Crystal record: MgGeAsP (P-4)

MgGeAsP was derived from MgSiAs2 (I-42d) by replacing Si by Ge, then making a 2 + 2 superlattice of As and P (001) planes (on the ordered crystal's own axes).

Method
VASP relaxed the cell in r2SCAN, with PBE PAW potentials (Mg, P, Ge_d, As), a 500 eV cutoff, Gaussian smearing of 0.02 eV. That geometry also served for the hybrid HSE06@PBE (GPAW). A copy was also relaxed with PBEsol (GPAW) and the machine-learned potential MACE-MPA-0.

Computing times, on virtual CPUs of a shared server
Method | k-points | One run
r2SCAN (VASP) | 4×4×2 | not given
r2SCAN (GPAW) | 4×4×2 | 5.9 min on 8 CPUs
PBEsol (GPAW) | 4×4×2 | 2.1 min on 2 CPUs
HSE06@PBE (GPAW) | 2×2×1 | 59 s on 2 CPUs
MACE-MPA-0 | n/a | under 1 s on 1 CPU
One run is the wall time to compute the 16-atom cell from scratch, at fixed geometry with those k-points, plus any analysis of its bands, orbitals and charges, which differs between methods.

The formation energy's elemental references include orthorhombic P.

Structure
The crystal is tetragonal, P-4 (No. 81), with a = 5.856 Å, c = 10.848 Å. Its sites are Mg 1d (1/2, 1/2, 1/2), 1a (0, 0, 0), 2g (1/2, 0, 0.2656); Ge 1b (0, 0, 1/2), 1c (1/2, 1/2, 0), 2g (0, 1/2, 0.2578); P 4h (0.252, 0.216, 0.6193); As 4h (0.253, 0.271, 0.1307).

Properties
Property | r2SCAN | HSE06@PBE | PBEsol | MACE-MPA-0
Band gap (eV) | 1.58 | 1.95 | 1.16 | n/a
Formation energy (eV/atom) | −0.378 | n/a | −0.262 | −0.287
Volume per atom (Å³) | 23.25 | n/a | 23.28 | 23.90
Bulk modulus (GPa) | n/a | n/a | n/a | 63
Harmonic-mean electron mass (m_e) | 0.656 | n/a | 0.525 | n/a
Harmonic-mean hole mass (m_e) | 0.25 | n/a | 0.21 | n/a

In r2SCAN the gap is direct in this ordered cell; the valence edge is mainly As p and P p. Local-orbital PBE in the program CP2K disagrees on the harmonic-mean electron mass, giving 0.094 m_e.

Stability
At 0 K, MACE-MPA-0 finds no imaginary vibration in a supercell of 64 atoms.